Relaxed structures: SiZrO4

Biaxial strain was applied to SiZrO4 in the (001) plane. Positive strain is tensile. Indices refer to the conventional cell of the ordered crystal (I-4m2). The atoms and the rest of the lattice relaxed, so that the only stress is the imposed one.

SiZrO4 (I-4m2), -1.2% biaxial strain in the (001) plane, relaxed in PBE (VASP):
{"group": "I-4m2", "cell": {"a": 3.708, "c": 10.07}, "sites": [["O", "4e", 0, 0, 0.1748], ["O", "4f", 0, 0.5, 0.5301], ["Si", "2a", 0, 0, 0], ["Zr", "2d", 0, 0.5, 0.75]]}

SiZrO4 (I-4m2), -2.4% biaxial strain in the (001) plane, relaxed in PBE (VASP):
{"group": "I-4m2", "cell": {"a": 3.663, "c": 10.189}, "sites": [["O", "4e", 0, 0, 0.1736], ["O", "4f", 0, 0.5, 0.5307], ["Si", "2a", 0, 0, 0], ["Zr", "2d", 0, 0.5, 0.75]]}

SiZrO4 (I-4m2), -3.6% biaxial strain in the (001) plane, relaxed in PBE (VASP):
{"group": "I-4m2", "cell": {"a": 3.618, "c": 10.314}, "sites": [["O", "4e", 0, 0, 0.1725], ["O", "4f", 0, 0.5, 0.5314], ["Si", "2a", 0, 0, 0], ["Zr", "2d", 0, 0.5, 0.75]]}

SiZrO4 (I-4m2), -3.6% biaxial strain in the (001) plane, other dimensions held, relaxed in PBE (VASP):
{"group": "I-4m2", "cell": {"a": 3.618, "c": 9.958}, "sites": [["O", "4e", 0, 0, 0.1745], ["O", "4f", 0, 0.5, 0.528], ["Si", "2a", 0, 0, 0], ["Zr", "2d", 0, 0.5, 0.75]]}
